ZrVS2 (Pmma)

ZrVS2 was derived from TiS (P63/mmc) by making a 1 + 1 superlattice of Ti and Zr (10-10) planes, then replacing Ti by V.

Structure relaxed by r2SCAN in the program VASP. Relaxed separately: PBEsol (VASP) and the machine-learned potential SevenNet-l3i5.

Computing times, on virtual CPUs of a shared AMD EPYC server
Method | k-points | One run
r2SCAN (VASP) | 11×6×5 | not given
PBEsol (VASP) | 11×6×5 | not given
HSE06 (VASP) | 6×4×3 | not given
SevenNet-l3i5 | n/a | under 1 s on 1 CPU
PBEsol+DMFT (w2dynamics) | 10×6×6 | 8.1 min on 8 CPUs
One run is the wall time to compute the 8-atom cell from scratch, at fixed geometry with those k-points, plus any analysis of its bands, orbitals and charges, which differs between methods. DMFT's k-points and times are for primitive cells, which can have fewer atoms, and one run covers its bands and all the iterations of its loop.

r2SCAN tends to overstate a metal's moments. The formation energy's elemental references include the S8 molecule. The density of states is a broadened average over interpolated bands, and can be 20% or more from the value at the Fermi level itself. The spins were started parallel, and another order may lie lower.

The crystal is orthorhombic (Pmma). Its primitive cell in extended XYZ format, in Å:
8
Lattice="-3.4184 0 0 0 0 -5.9113 0 -6.593 0" pbc="T T T"
S -1.709 -1.648 -4.825
S 0 -1.648 -2.045
S 0 -4.945 -3.867
S -1.709 -4.945 -1.087
Zr 0 0 0
Zr 0 -3.296 0
V -1.709 0 -2.956
V -1.709 -3.296 -2.956

Property | Method and value
Formation energy (eV/atom) | r2SCAN gives −1.408, PBEsol gives −1.315, SevenNet-l3i5 gives −1.118
Spin moment per atom (μB) | r2SCAN gives 0.44, PBEsol gives 0.04
Volume per atom (Å³) | r2SCAN gives 16.65, PBEsol gives 15.05, SevenNet-l3i5 gives 15.80
Bulk modulus (GPa) | SevenNet-l3i5 gives 151
Density of states at E_F (states/eV per atom) | r2SCAN gives 0.35, PBEsol gives 0.79

It has no band gap in r2SCAN, and the states at the Fermi level are mainly Zr d and V d. Dynamical mean-field theory (PBEsol+DMFT in w2dynamics; U = 4.9 eV and J = 0.64 eV on V d; a static U of 3 eV on S p) describes the paramagnet at 600 K. Such results depend on U and J, and some true Mott insulators stay metals. The paramagnet is a metal whose quasiparticles are damped, so its mass enhancement is rough. It has a mass enhancement of 3.2 and unscreened d moments of up to 1.8 μB.

At 0 K, SevenNet-l3i5 finds it unstable, with imaginary vibration at the zone centre (down to 92i cm⁻¹).